Tetragonal CaNiAgSi2 from first principles

This crystal was modelled from CaNiCuSi2 (I-4m2) by replacing Cu by Ag.

We optimised the atoms and lattice with plane-wave r2SCAN in our DFT code, keeping the symmetry. For comparison we relaxed it with the hybrid HSE06 (our DFT code), PBEsol (our DFT code) and the machine-learned potential PET-OMat-S.

Computing times, on virtual CPUs of a shared AMD EPYC server
Method | k-points | One run
r2SCAN (our DFT code) | 10×10×10 | 61 s on 1 CPU
PBEsol (our DFT code) | 10×10×10 | 41 s on 1 CPU
MS-B86bl (VASP) | 10×10×10 | not given
MS2 (VASP) | 10×10×10 | not given
HSE06 (our DFT code) | 8×8×8 | 51 s on 4 CPUs
HSE12s (our DFT code) | 8×8×8 | 56 s on 4 CPUs
PET-OMat-S | n/a | under 1 s on 1 CPU
One run is the wall time to compute the 5-atom cell from scratch, at fixed geometry with those k-points, plus any analysis of its bands, orbitals and charges, which differs between methods.

The properties listed below are for a state with no moment on Ni. HSE06 tends to make a metal's bands too wide and its moments too large, so a GGA is often nearer to measurement. The density of states is a broadened average over interpolated bands, and can be 20% or more from the value at the Fermi level itself.

Property | Method and value
Formation energy (eV/atom) | r2SCAN gives −0.375, HSE06 gives −0.326, PBEsol gives −0.435, PET-OMat-S gives −0.378
Volume per atom (Å³) | r2SCAN gives 17.03, HSE06 gives 17.14, PBEsol gives 16.69, PET-OMat-S gives 17.28
Bulk modulus (GPa) | HSE06 gives 98, PBEsol gives 105, PET-OMat-S gives 94
Density of states at E_F (states/eV per atom) | r2SCAN gives 0.50, HSE06 gives 0.37, PBEsol gives 0.53
Shear modulus (GPa) | HSE06 gives 43, PBEsol gives 49, PET-OMat-S gives 41
Debye temperature from elasticity (K) | HSE06 gives 377, PBEsol gives 397, PET-OMat-S gives 368

It has no band gap in r2SCAN, and the states at the Fermi level are mainly Si p and Ni d. It has none in HSE06 or HSE12s either.

At 0 K, r2SCAN finds no imaginary vibration at the zone centre.

The crystal is tetragonal (I-4m2). Its primitive cell in JSON:
{"lattice_angstrom": [[-4.1375, 0.0, 0.0], [0.0, 4.1375, 0.0], [2.0687, -2.0687, -4.9746]], "species": ["Si", "Si", "Ca", "Ni", "Ag"], "fractional": [[0.6187, 0.6187, 0.2374], [0.3813, 0.3813, 0.7626], [0.0, 0.0, 0.0], [0.25, 0.75, 0.5], [0.75, 0.25, 0.5]]}